Crystal record: HgSiSbH (P3m1)

HgSiSbH was derived from HgSiPH (Cm) by replacing P by Sb.

r2SCAN+rVV10: meta-GGA DFT (VASP), gave the structure
HSE06: hybrid DFT (VASP), at the r2SCAN+rVV10 geometry
rev-vdW-DF2: plane-wave DFT (Quantum ESPRESSO), relaxed for itself

Computing times, on virtual CPUs of a shared Intel Xeon server
Method | k-points | One run
r2SCAN+rVV10 (VASP) | 9×9×4 | not given
rev-vdW-DF2 (Quantum ESPRESSO) | 9×9×4 | 3.4 min on 2 CPUs
MS2 (GPAW) | 9×9×4 | not given
MN15-L (VASP) | 9×9×4 | not given
HSE06 (VASP) | 5×5×2 | not given
DD-RSH-CAM (VASP) | 5×5×2 | not given
RPA@r2SCAN (VASP) | n/a | not given
One run is the wall time to compute the 4-atom cell from scratch, at fixed geometry with those k-points, plus any analysis of its bands, orbitals and charges, which differs between methods. One run of DD-RSH-CAM (VASP) leaves out the run for its permittivity. The RPA's time for a cell covers about twenty starts of its program, on the primitive cell and several k-meshes, which count as one run.

Spin-orbit coupling is left out of the properties listed below, though the crystal holds Hg and Sb.

Property | r2SCAN+rVV10 | HSE06 | rev-vdW-DF2
Band gap (eV) | 1.52 | 1.89 | 1.39
Formation energy (eV/atom) | 0.179 | n/a | 0.159
Volume per atom (Å³) | 26.20 | n/a | 27.28
Bulk modulus (GPa) | n/a | n/a | 15
Harmonic-mean electron mass (m_e) | 0.311 | n/a | 0.340
Shear modulus (GPa) | n/a | n/a | 9

In r2SCAN+rVV10 the gap is indirect; the valence edge is mainly Sb p and Si p. LDA in the program GPAW disagrees on the band gap, giving 0.12 eV.

At 0 K, r2SCAN+rVV10 finds no imaginary vibration at the zone centre. In r2SCAN+rVV10 it is unstable against its elements. The RPA's numerical error is about 5 meV per atom in a crystal with a clear gap and 15 in one without, or at times three times that, so it doesn't resolve smaller differences. In RPA@r2SCAN (VASP), at the r2SCAN+rVV10 geometry, this crystal's formation energy from the elements is 0.155 eV/atom.

data_HgSiSbH
_symmetry_space_group_name_H-M 'P3m1'
_symmetry_Int_Tables_number 156
_cell_length_a 3.966
_cell_length_b 3.966
_cell_length_c 7.693
_cell_angle_alpha 90
_cell_angle_beta 90
_cell_angle_gamma 120
loop_
_atom_site_label
_atom_site_fract_x
_atom_site_fract_y
_atom_site_fract_z
H1 0.3333 0.6667 0.7094
Si1 0.3333 0.6667 0.5157
Sb1 0.6667 0.3333 0.3609
Hg1 0 0 0.9643

Si has 1 H at 1.49 and 3 Sb at 2.58 Å; Hg has 3 H at 3.01 Å.